Relaxed structures: PtInSn

Films of PtInSn with (010) faces were cut to different thicknesses. Each has the bulk's composition, and bare surfaces. Indices refer to the conventional cell of the ordered crystal (Pmmn). On the cubic axes of the simpler crystal in which In and Sn aren't told apart, (010) is of the type {110}. The in-plane lattice was held at the bulk's, and all atoms relaxed.

The (010) surface of PtInSn (Pmmn), 4.5 Å film, relaxed in PBEsol (VASP):
12
Lattice="12.7542 0 0 0 4.5332 0 0 0 15.2705" pbc="T T F"
Sn 9.738 2.267 6.341
Sn 0.107 2.267 6.426
Pt 11.286 0 6.506
In 3.101 2.267 6.518
In 6.157 2.267 6.566
Pt 4.64 0 6.825
Pt 8.114 2.267 8.446
In 6.597 0 8.704
In 9.654 0 8.752
Sn 12.647 0 8.845
Pt 1.468 2.267 8.765
Sn 3.016 0 8.93

The (010) surface of PtInSn (Pmmn), 6.8 Å film, relaxed in PBEsol (VASP):
18
Lattice="12.7542 0 0 0 4.5332 0 0 0 17.5409" pbc="T T F"
Sn 0.015 2.267 6.35
In 3.155 2.267 6.364
In 6.318 2.267 6.494
Sn 9.624 2.267 6.486
Pt 4.738 0 6.643
Pt 11.21 0 6.633
Sn 0.023 0 8.77
Sn 3.146 0 8.77
In 6.428 0 8.77
In 9.549 0 8.77
Pt 1.553 2.267 8.77
Pt 8.006 2.267 8.77
Pt 4.738 0 10.898
Pt 11.21 0 10.908
In 6.318 2.267 11.047
Sn 9.624 2.267 11.055
Sn 0.015 2.267 11.191
In 3.155 2.267 11.176

The (010) surface of PtInSn (Pmmn), 9.1 Å film, relaxed in PBEsol (VASP):
24
Lattice="12.7542 0 0 0 4.5332 0 0 0 19.8114" pbc="T T F"
Sn 0.07 2.267 6.292
In 3.101 2.267 6.424
Sn 9.64 2.267 6.41
Pt 11.204 0 6.545
In 6.256 2.267 6.555
Pt 4.69 0 6.711
In 9.562 0 8.703
Sn 12.744 0 8.681
Pt 8.015 2.267 8.697
In 6.411 0 8.831
Pt 1.535 2.267 8.847
Sn 3.15 0 8.854
Pt 11.219 0 10.964
In 6.343 2.267 10.98
Sn 9.604 2.267 10.957
Pt 4.74 0 11.115
Sn 0.01 2.267 11.13
In 3.192 2.267 11.108
Pt 8.064 2.267 13.1
In 6.499 0 13.256
Pt 1.55 2.267 13.267
Sn 3.114 0 13.401
In 9.653 0 13.387
Sn 12.685 0 13.519
